Relaxed structures: Sc3Ta3Cd2

In Sc3Ta3Cd2, one Ta atom in 12 (next to 4 Cd, 4 Sc and 4 Ta) was replaced by Zr or Nb. All runs used one cell of 32 atoms, in which the atoms and the lattice relaxed.

Zr substituting for Ta (next to 4 Cd, 4 Sc and 4 Ta) in Sc3Ta3Cd2 (P-4m2), 1 in 12, relaxed in PBE (VASP):
{"group": "I-4m2", "cell": {"a": 8.708, "c": 17.177}, "sites": [["Cd", "8g", 0.25, 0.25, 0.5], ["Cd", "8h", 0.2499, 0.2501, 0.75], ["Sc", "2c", 0, 0.5, 0.25], ["Sc", "2d", 0, 0.5, 0.75], ["Sc", "4e", 0, 0, 0.2502], ["Sc", "8i", 0, 0.2494, 0.3789], ["Sc", "8i", 0, 0.2503, 0.877], ["Ta", "2b", 0, 0, 0.5], ["Ta", "4f", 0, 0.5, 0.5007], ["Ta", "8i", 0, 0.251, 0.6159], ["Ta", "8i", 0, 0.2563, 0.1189], ["Zr", "2a", 0, 0, 0]]}

Nb substituting for Ta (next to 4 Cd, 4 Sc and 4 Ta) in Sc3Ta3Cd2 (P-4m2), 1 in 12, relaxed in PBE (VASP):
{"group": "I-4m2", "cell": {"a": 8.724, "c": 16.985}, "sites": [["Cd", "8g", 0.2499, 0.2499, 0], ["Cd", "8h", 0.25, 0.25, 0.25], ["Nb", "2a", 0, 0, 0], ["Sc", "2c", 0, 0.5, 0.25], ["Sc", "2d", 0, 0.5, 0.75], ["Sc", "4e", 0, 0, 0.2497], ["Sc", "8i", 0, 0.2492, 0.3787], ["Sc", "8i", 0, 0.2494, 0.8789], ["Ta", "2b", 0, 0, 0.5], ["Ta", "4f", 0, 0.5, 0], ["Ta", "8i", 0, 0.2504, 0.6159], ["Ta", "8i", 0, 0.2512, 0.1163]]}
